Relaxed structures: Mg3Hg2ZnTe6

In Mg3Hg2ZnTe6, one Mg atom in 9 (site 3 of 3) was replaced by Ca or Ga. All runs used one cell of 36 atoms, in which the atoms and the lattice relaxed.

Ca substituting for Mg (site 3 of 3) in Mg3Hg2ZnTe6 (P3m1), 1 in 9, relaxed in r2SCAN (VASP):
{"group": "P31m", "cell": {"a": 7.932, "c": 22.461}, "sites": [["Ca", "1a", 0, 0, 0.8376], ["Hg", "1a", 0, 0, 0.3298], ["Hg", "2b", "1/3", "2/3", 0.3305], ["Hg", "3c", 0, 0.3323, 0.5008], ["Mg", "2b", "1/3", "2/3", 0.839], ["Mg", "3c", 0, 0.6618, 0.6676], ["Mg", "3c", 0, 0.6683, 0.1607], ["Te", "1a", 0, 0, 0.4555], ["Te", "1a", 0, 0, 0.9728], ["Te", "2b", "1/3", "2/3", 0.4564], ["Te", "2b", "1/3", "2/3", 0.9651], ["Te", "3c", 0, 0.3296, 0.6276], ["Te", "3c", 0, 0.3358, 0.1209], ["Te", "3c", 0, 0.6427, 0.792], ["Te", "3c", 0, 0.6665, 0.2852], ["Zn", "3c", 0, 0.3364, 0.0027]]}

Ca substituting for Mg (site 3 of 3) in Mg3Hg2ZnTe6 (P3m1), 1 in 9, relaxed in PBEsol (VASP):
{"group": "P31m", "cell": {"a": 7.881, "c": 22.334}, "sites": [["Ca", "1a", 0, 0, 0.8378], ["Hg", "1a", 0, 0, 0.3301], ["Hg", "2b", "1/3", "2/3", 0.3308], ["Hg", "3c", 0, 0.3324, 0.5002], ["Mg", "2b", "1/3", "2/3", 0.8397], ["Mg", "3c", 0, 0.6617, 0.6672], ["Mg", "3c", 0, 0.6684, 0.1612], ["Te", "1a", 0, 0, 0.4555], ["Te", "1a", 0, 0, 0.9729], ["Te", "2b", "1/3", "2/3", 0.4563], ["Te", "2b", "1/3", "2/3", 0.9659], ["Te", "3c", 0, 0.3295, 0.6265], ["Te", "3c", 0, 0.3358, 0.1205], ["Te", "3c", 0, 0.6437, 0.7919], ["Te", "3c", 0, 0.6665, 0.2862], ["Zn", "3c", 0, 0.3357, 0.0024]]}

Ga substituting for Mg (site 3 of 3) in Mg3Hg2ZnTe6 (P3m1), 1 in 9, relaxed in r2SCAN (VASP):
{"group": "P31m", "cell": {"a": 7.917, "c": 22.245}, "sites": [["Ga", "1a", 0, 0, 0.161], ["Hg", "1a", 0, 0, 0.6699], ["Hg", "2b", "1/3", "2/3", 0.67], ["Hg", "3c", 0, 0.6665, 0.4982], ["Mg", "2b", "1/3", "2/3", 0.1607], ["Mg", "3c", 0, 0.3317, 0.3296], ["Mg", "3c", 0, 0.3342, 0.8411], ["Te", "1a", 0, 0, 0.0371], ["Te", "1a", 0, 0, 0.5425], ["Te", "2b", "1/3", "2/3", 0.0359], ["Te", "2b", "1/3", "2/3", 0.5427], ["Te", "3c", 0, 0.3301, 0.2023], ["Te", "3c", 0, 0.3335, 0.7157], ["Te", "3c", 0, 0.6655, 0.3688], ["Te", "3c", 0, 0.6679, 0.8826], ["Zn", "3c", 0, 0.6644, 0.002]]}

Ga substituting for Mg (site 3 of 3) in Mg3Hg2ZnTe6 (P3m1), 1 in 9, relaxed in PBEsol (VASP):
{"group": "P31m", "cell": {"a": 7.874, "c": 22.069}, "sites": [["Ga", "1a", 0, 0, 0.1601], ["Hg", "1a", 0, 0, 0.6697], ["Hg", "2b", "1/3", "2/3", 0.6698], ["Hg", "3c", 0, 0.6665, 0.4992], ["Mg", "2b", "1/3", "2/3", 0.1603], ["Mg", "3c", 0, 0.331, 0.33], ["Mg", "3c", 0, 0.3348, 0.8408], ["Te", "1a", 0, 0, 0.0368], ["Te", "1a", 0, 0, 0.5424], ["Te", "2b", "1/3", "2/3", 0.035], ["Te", "2b", "1/3", "2/3", 0.5426], ["Te", "3c", 0, 0.327, 0.202], ["Te", "3c", 0, 0.3336, 0.7146], ["Te", "3c", 0, 0.665, 0.3699], ["Te", "3c", 0, 0.6686, 0.8829], ["Zn", "3c", 0, 0.6643, 0.0025]]}
